Relaxed structures: SiGe

A uniaxial stress strained SiGe along [0001]. Positive strain is tensile. Indices refer to the conventional cell of the ordered crystal (R-3m). On the cubic axes of the simpler crystal in which Si and Ge aren't told apart, [0001] is of the type <111>. The atoms and the rest of the lattice relaxed, so that the only stress is the imposed one.

SiGe (R-3m), relaxed in LDA (GPAW):
{"group": "R-3m", "cell": {"a": 3.901, "c": 19.065}, "sites": [["Ge", "6c", 0, 0, 0.436], ["Si", "6c", 0, 0, 0.0612]]}

SiGe (R-3m), +0.5% uniaxial strain along [0001], relaxed in LDA (GPAW):
{"group": "R-3m", "cell": {"a": 3.898, "c": 19.16}, "sites": [["Ge", "6c", 0, 0, 0.4361], ["Si", "6c", 0, 0, 0.061]]}

SiGe (R-3m), +1% uniaxial strain along [0001], relaxed in LDA (GPAW):
{"group": "R-3m", "cell": {"a": 3.895, "c": 19.255}, "sites": [["Ge", "6c", 0, 0, 0.4363], ["Si", "6c", 0, 0, 0.0609]]}

SiGe (R-3m), +1.5% uniaxial strain along [0001], relaxed in LDA (GPAW):
{"group": "R-3m", "cell": {"a": 3.892, "c": 19.351}, "sites": [["Ge", "6c", 0, 0, 0.4364], ["Si", "6c", 0, 0, 0.0608]]}

SiGe (R-3m), +1.5% uniaxial strain along [0001], other dimensions held, relaxed in LDA (GPAW):
{"group": "R-3m", "cell": {"a": 3.901, "c": 19.351}, "sites": [["Ge", "6c", 0, 0, 0.4363], ["Si", "6c", 0, 0, 0.0608]]}
